Relaxed structures: Ta2WMoSe8

A uniaxial stress strained Ta2WMoSe8 along [11-20]. Positive strain is tensile. The atoms and the rest of the lattice relaxed, so that the only stress is the imposed one.

Ta2WMoSe8 (P-6m2), relaxed in rev-vdW-DF2 (VASP):
{"group": "P-6m2", "cell": {"a": 3.377, "c": 25.924}, "sites": [["Mo", "1b", 0, 0, 0.5], ["Se", "2g", 0, 0, 0.1846], ["Se", "2g", 0, 0, 0.3163], ["Se", "2h", "1/3", "2/3", 0.064], ["Se", "2h", "1/3", "2/3", 0.4363], ["Ta", "2h", "1/3", "2/3", 0.2504], ["W", "1a", 0, 0, 0]]}

Ta2WMoSe8 (P-6m2), -1.6% uniaxial strain along [11-20], relaxed in r2SCAN+D3(BJ) (VASP):
{"group": "Amm2", "cell": {"a": 25.964, "b": 3.323, "c": 5.875}, "sites": [["Mo", "2b", 0.5, 0, 0.0005], ["Se", "4c", 0.0633, 0, 0.6683], ["Se", "4c", 0.1852, 0, 0.9983], ["Se", "4c", 0.3155, 0, 0.9983], ["Se", "4c", 0.4369, 0, 0.6684], ["Ta", "4c", 0.2504, 0, 0.6662], ["W", "2a", 0, 0, 0.0005]]}

Ta2WMoSe8 (P-6m2), -1.6% uniaxial strain along [11-20], relaxed in rev-vdW-DF2 (VASP):
{"group": "Amm2", "cell": {"a": 25.978, "b": 3.323, "c": 5.874}, "sites": [["Mo", "2b", 0.5, 0, 0.0006], ["Se", "4c", 0.0641, 0, 0.6685], ["Se", "4c", 0.1844, 0, 0.9981], ["Se", "4c", 0.3164, 0, 0.9981], ["Se", "4c", 0.4362, 0, 0.6685], ["Ta", "4c", 0.2504, 0, 0.6663], ["W", "2a", 0, 0, 0.0005]]}

Ta2WMoSe8 (P-6m2), -0.8% uniaxial strain along [11-20], relaxed in r2SCAN+D3(BJ) (VASP):
{"group": "Amm2", "cell": {"a": 25.939, "b": 3.35, "c": 5.862}, "sites": [["Mo", "2b", 0.5, 0, 0.0003], ["Se", "4c", 0.0632, 0, 0.6676], ["Se", "4c", 0.1853, 0, 0.9991], ["Se", "4c", 0.3154, 0, 0.9991], ["Se", "4c", 0.437, 0, 0.6675], ["Ta", "4c", 0.2504, 0, 0.6664], ["W", "2a", 0, 0, 0.0003]]}

Ta2WMoSe8 (P-6m2), -0.8% uniaxial strain along [11-20], relaxed in rev-vdW-DF2 (VASP):
{"group": "Amm2", "cell": {"a": 25.935, "b": 3.35, "c": 5.862}, "sites": [["Mo", "2b", 0.5, 0, 0.0001], ["Se", "4c", 0.0641, 0, 0.6674], ["Se", "4c", 0.1845, 0, 0.9992], ["Se", "4c", 0.3164, 0, 0.9992], ["Se", "4c", 0.4362, 0, 0.6674], ["Ta", "4c", 0.2504, 0, 0.6666], ["W", "2a", 0, 0, 0.0001]]}

Ta2WMoSe8 (P-6m2), +0.8% uniaxial strain along [11-20], relaxed in r2SCAN+D3(BJ) (VASP):
{"group": "Amm2", "cell": {"a": 25.895, "b": 3.404, "c": 5.836}, "sites": [["Mo", "2b", 0.5, 0, 0.0008], ["Se", "4c", 0.0631, 0, 0.3346], ["Se", "4c", 0.1854, 0, 0.9987], ["Se", "4c", 0.3152, 0, 0.9987], ["Se", "4c", 0.4371, 0, 0.3347], ["Ta", "4c", 0.2503, 0, 0.3326], ["W", "2a", 0, 0, 0.0006]]}

Ta2WMoSe8 (P-6m2), +0.8% uniaxial strain along [11-20], relaxed in rev-vdW-DF2 (VASP):
{"group": "Amm2", "cell": {"a": 25.896, "b": 3.404, "c": 5.835}, "sites": [["Mo", "2b", 0.5, 0, 0.0001], ["Se", "4c", 0.0639, 0, 0.3341], ["Se", "4c", 0.1846, 0, 0.9992], ["Se", "4c", 0.3162, 0, 0.9992], ["Se", "4c", 0.4364, 0, 0.3341], ["Ta", "4c", 0.2504, 0, 0.3333], ["W", "2a", 0, 0, 0.0001]]}

Ta2WMoSe8 (P-6m2), +1.6% uniaxial strain along [11-20], relaxed in r2SCAN+D3(BJ) (VASP):
{"group": "Amm2", "cell": {"a": 25.87, "b": 3.431, "c": 5.822}, "sites": [["Mo", "2b", 0.5, 0, 0.0011], ["Se", "4c", 0.063, 0, 0.3356], ["Se", "4c", 0.1855, 0, 0.9976], ["Se", "4c", 0.3152, 0, 0.9977], ["Se", "4c", 0.4372, 0, 0.3357], ["Ta", "4c", 0.2504, 0, 0.3323], ["W", "2a", 0, 0, 0.001]]}

Ta2WMoSe8 (P-6m2), +1.6% uniaxial strain along [11-20], relaxed in rev-vdW-DF2 (VASP):
{"group": "Amm2", "cell": {"a": 25.869, "b": 3.431, "c": 5.822}, "sites": [["Mo", "2b", 0.5, 0, 0.0001], ["Se", "4c", 0.0639, 0, 0.3349], ["Se", "4c", 0.1847, 0, 0.9984], ["Se", "4c", 0.3161, 0, 0.9985], ["Se", "4c", 0.4364, 0, 0.3348], ["Ta", "4c", 0.2504, 0, 0.3332], ["W", "2a", 0, 0, 0.0001]]}

Ta2WMoSe8 (P-6m2), +1.6% uniaxial strain along [11-20], other dimensions held, relaxed in r2SCAN+D3(BJ) (VASP):
{"group": "Amm2", "cell": {"a": 25.915, "b": 3.431, "c": 5.849}, "sites": [["Mo", "2b", 0.5, 0, 0.0012], ["Se", "4c", 0.0628, 0, 0.3354], ["Se", "4c", 0.1856, 0, 0.9979], ["Se", "4c", 0.315, 0, 0.9979], ["Se", "4c", 0.4374, 0, 0.3354], ["Ta", "4c", 0.2503, 0, 0.3322], ["W", "2a", 0, 0, 0.0011]]}

Ta2WMoSe8 (P-6m2), +1.6% uniaxial strain along [11-20], other dimensions held, relaxed in rev-vdW-DF2 (VASP):
{"group": "Amm2", "cell": {"a": 25.924, "b": 3.431, "c": 5.848}, "sites": [["Mo", "2b", 0.5, 0, 0.0003], ["Se", "4c", 0.0637, 0, 0.3346], ["Se", "4c", 0.1849, 0, 0.9987], ["Se", "4c", 0.3159, 0, 0.9987], ["Se", "4c", 0.4366, 0, 0.3346], ["Ta", "4c", 0.2504, 0, 0.3332], ["W", "2a", 0, 0, 0.0002]]}
